Relaxed structures: GeSiO4

The Si and Ge atoms of GeSiO4 were arranged in different patterns on the sites that they share. All patterns used one cell of 24 atoms with 8 of these sites, and the atoms and the lattice relaxed.

GeSiO4 (Cm), Cm order with 75% unlike pairs, relaxed in r2SCAN (VASP):
{"group": "Cm", "cell": {"a": 9.797, "b": 10.401, "c": 5.083, "beta": 120.85}, "sites": [["Ge", "4b", 0.3947, 0.1534, 0.6465], ["O", "2a", 0.1568, 0.5, 0.3578], ["O", "2a", 0.3137, 0, 0.5216], ["O", "4b", 0.0637, 0.3261, 0.6195], ["O", "4b", 0.252, 0.2624, 0.4093], ["O", "4b", 0.4484, 0.1802, 0.0251], ["Si", "4b", 0.1059, 0.3518, 0.3544]]}

GeSiO4 (Cm), Cm order with 75% unlike pairs, relaxed in PBEsol (VASP):
{"group": "Cm", "cell": {"a": 9.816, "b": 10.418, "c": 5.089, "beta": 120.91}, "sites": [["Ge", "4b", 0.3949, 0.1529, 0.6463], ["O", "2a", 0.159, 0.5, 0.3602], ["O", "2a", 0.3123, 0, 0.5172], ["O", "4b", 0.0647, 0.3253, 0.6225], ["O", "4b", 0.2519, 0.2617, 0.4074], ["O", "4b", 0.447, 0.18, 0.0247], ["Si", "4b", 0.1059, 0.3517, 0.355]]}

GeSiO4 (P1), relaxed in r2SCAN (VASP):
24
Lattice="4.8547 -5.1941 -0.0624 4.9291 5.2644 -0.0173 4.5942 0.071 8.6401" pbc="T T T"
O 3.118 0.102 0.072
O 5.223 -1.769 0.476
O 5.083 1.857 0.506
Ge 3.505 -1.516 0.589
Si 3.476 1.606 0.571
O 2.996 1.842 2.101
O 3.033 -1.788 2.241
Si 3.743 -1.535 3.684
Ge 3.716 1.587 3.665
O 4.353 -0.032 3.758
O 5.048 2.667 3.846
O 4.957 -2.562 3.91
O 10.307 0.173 4.352
O 7.343 -3.336 4.804
O 7.557 3.496 4.819
Ge 10.694 -1.445 4.869
Si 10.665 1.677 4.852
O 10.185 1.912 6.381
O 10.222 -1.717 6.521
Ge 10.905 1.657 7.945
Si 10.932 -1.465 7.964
O 11.542 0.039 8.038
O 7.308 -2.527 8.143
O 7.291 2.703 8.253

GeSiO4 (P1), relaxed in PBEsol (VASP):
24
Lattice="4.8727 -5.1962 -0.0573 4.9372 5.257 -0.0176 4.611 0.0619 8.6659" pbc="T T T"
O 3.123 0.095 0.073
O 5.238 -1.785 0.489
O 5.104 1.865 0.519
Ge 3.516 -1.524 0.596
Si 3.489 1.604 0.579
O 2.998 1.852 2.112
O 3.031 -1.808 2.247
Si 3.75 -1.543 3.693
Ge 3.725 1.586 3.676
O 4.371 -0.035 3.767
O 5.071 2.659 3.843
O 4.978 -2.568 3.92
O 10.333 0.157 4.368
O 7.377 -3.331 4.832
O 7.575 3.472 4.842
Ge 10.726 -1.462 4.892
Si 10.699 1.666 4.874
O 10.209 1.914 6.408
O 10.241 -1.747 6.542
Si 10.961 -1.482 7.989
Ge 10.936 1.647 7.972
O 11.582 0.027 8.062
O 7.345 -2.537 8.156
O 7.315 2.69 8.273

GeSiO4 (Cc), relaxed in r2SCAN (VASP):
{"group": "Cc", "cell": {"a": 9.822, "b": 10.409, "c": 9.75, "beta": 117.56}, "sites": [["Ge", "4a", 0.0694, 0.0855, 0.9151], ["Ge", "4a", 0.4249, 0.3805, 0.0556], ["O", "4a", 0.0119, 0.2383, 0.9399], ["O", "4a", 0.0404, 0.4228, 0.7669], ["O", "4a", 0.072, 0.0766, 0.7369], ["O", "4a", 0.2499, 0.403, 0.057], ["O", "4a", 0.2539, 0.0542, 0.0597], ["O", "4a", 0.4369, 0.2201, 0.0115], ["O", "4a", 0.4384, 0.4733, 0.9146], ["O", "4a", 0.4722, 0.0257, 0.4951], ["Si", "4a", 0.0689, 0.3847, 0.9389], ["Si", "4a", 0.4261, 0.0818, 0.0833]]}

GeSiO4 (Cc), relaxed in PBEsol (VASP):
{"group": "Cc", "cell": {"a": 9.837, "b": 10.424, "c": 9.774, "beta": 117.55}, "sites": [["Ge", "4a", 0.0695, 0.0861, 0.9155], ["Ge", "4a", 0.4252, 0.3815, 0.0565], ["O", "4a", 0.0108, 0.2387, 0.9401], ["O", "4a", 0.0421, 0.423, 0.7663], ["O", "4a", 0.0731, 0.0759, 0.7378], ["O", "4a", 0.2503, 0.4046, 0.0584], ["O", "4a", 0.2537, 0.0547, 0.0611], ["O", "4a", 0.4369, 0.2214, 0.0103], ["O", "4a", 0.4379, 0.474, 0.9147], ["O", "4a", 0.4706, 0.0248, 0.4929], ["Si", "4a", 0.0692, 0.3852, 0.9384], ["Si", "4a", 0.4259, 0.0829, 0.0827]]}

GeSiO4 (Cm), Cm order with 50% unlike pairs, relaxed in r2SCAN (VASP):
{"group": "Cm", "cell": {"a": 9.84, "b": 10.405, "c": 9.845, "beta": 117.74}, "sites": [["Ge", "4b", 0.1729, 0.1541, 0.5643], ["Ge", "4b", 0.3207, 0.1533, 0.9301], ["O", "2a", 0.1839, 0, 0.4991], ["O", "2a", 0.1865, 0.5, 0.029], ["O", "2a", 0.2513, 0, 0.9376], ["O", "2a", 0.2767, 0.5, 0.435], ["O", "4b", 0.0106, 0.3257, 0.0673], ["O", "4b", 0.1988, 0.2612, 0.445], ["O", "4b", 0.2045, 0.2605, 0.9608], ["O", "4b", 0.3047, 0.3271, 0.2532], ["O", "4b", 0.3142, 0.1804, 0.7521], ["O", "4b", 0.4926, 0.3198, 0.5521], ["Si", "4b", 0.1777, 0.3527, 0.0771], ["Si", "4b", 0.3189, 0.3518, 0.4222]]}

GeSiO4 (Cm), Cm order with 50% unlike pairs, relaxed in PBEsol (VASP):
{"group": "Cm", "cell": {"a": 9.85, "b": 10.422, "c": 9.846, "beta": 117.72}, "sites": [["Ge", "4b", 0.1732, 0.1535, 0.5648], ["Ge", "4b", 0.3205, 0.1526, 0.9302], ["O", "2a", 0.1831, 0, 0.4966], ["O", "2a", 0.1866, 0.5, 0.0276], ["O", "2a", 0.2493, 0, 0.9388], ["O", "2a", 0.2761, 0.5, 0.4351], ["O", "4b", 0.0103, 0.3254, 0.0685], ["O", "4b", 0.1982, 0.2609, 0.4447], ["O", "4b", 0.2028, 0.2602, 0.9585], ["O", "4b", 0.3058, 0.326, 0.2531], ["O", "4b", 0.3164, 0.1791, 0.7526], ["O", "4b", 0.4935, 0.3192, 0.554], ["Si", "4b", 0.1774, 0.3524, 0.0766], ["Si", "4b", 0.3195, 0.3515, 0.4226]]}
